Crystal record: TaAgPtPd (I-4m2)

TaAgPtPd was built from TaRhPtPd (I-4m2) by replacing Rh by Ag.

The geometry is from r2SCAN (500 eV cutoff) under symmetry constraints. Values from the hybrid HSE06 follow a separate relaxation.

Computing times, on virtual CPUs of a shared Intel Xeon server
Method | k-points | One run
r2SCAN | 13×13×13 | 3 min on 1 CPU
r2SCAN+SOC | 13×13×13 | 3.4 min on 6 CPUs
HSE06 | 11×11×11 | 1.7 min on 8 CPUs
HISS | 11×11×11 | 1.8 min on 8 CPUs
PBEsol+DMFT (w2dynamics) | 16×16×16 | not given
One run is the wall time to compute the 4-atom cell from scratch, at fixed geometry with those k-points, plus any analysis of its bands, orbitals and charges, which differs between methods. DMFT's k-points and times are for primitive cells, which can have fewer atoms, and one run covers its bands and all the iterations of its loop.

The plasma energy is the unscreened one, from the bands' slopes on the Fermi surface, which was sampled on a fine grid of its own, and not on the k-mesh. It is not the plasmon's energy, which is shifted by transitions between bands. Among metals that have been measured, Drude fits to optical data mostly come within 10% of such values for simple and noble metals. They are up to about 40% lower for transition metals and their compounds, and lower still for strongly correlated ones. The mean over directions is a root mean square, and can be far from the value in any one direction: here the values in the basal plane and along c differ by a factor of up to 2.1. Spin-orbit coupling can matter with Pt and Ta: in tests on metals with 5d elements, it lowered the plasma energy by 5% typically and 17% at most. The resistivity is only the part that phonons cause in a perfect, ordered crystal, by the Boltzmann equation with harmonic phonons and no thermal expansion. In tests, half of 74 compounds measured 1.1 to 2 times r2SCAN's value, or 1.2 to 2.1 times PBEsol's, in part from their defects. A quarter measured more, carbides often several times as much, and a few about a third less than was computed. Spin-orbit coupling is left out, and can matter with Pt or Ta: in tests with Ta, W, Re, Ir and Pt, leaving it out put the resistivity 4 to 36% low. The mean over directions is the inverse of the mean conductivity, and is near a polycrystal's value. HSE06 tends to make a metal's bands too wide and its moments too large, so a GGA is often nearer to measurement.

Property | r2SCAN | HSE06
Formation energy (eV/atom) | −0.248 | −0.305
Volume per atom (Å³) | 15.83 | 15.77
Resistivity from phonons at 300 K (mean over directions), in μΩ cm | 53.0 | n/a
Drude plasma energy (mean over directions), in eV | 3.99 | n/a

It has no band gap in r2SCAN. It has none in HSE06 or HISS either. Dynamical mean-field theory (PBEsol+DMFT in w2dynamics; U = 5.1 eV and J = 0.7 eV on Pd d) describes the paramagnet at 600 K. Such results depend on U and J. The paramagnet is a Fermi liquid. It has a mass enhancement of 1.0 and no large unscreened d moment.

At 0 K, r2SCAN finds no imaginary vibration in a supercell of 500 atoms.

The crystal is tetragonal (I-4m2). Its primitive cell in extended XYZ format, in Å:
4
Lattice="-1.9638 1.9638 4.1047 1.9638 -1.9638 4.1047 1.9638 1.9638 -4.1047" pbc="T T T"
Ag 1.964 0 2.052
Pd 0 0 4.105
Ta 0 0 0
Pt 0 1.964 2.052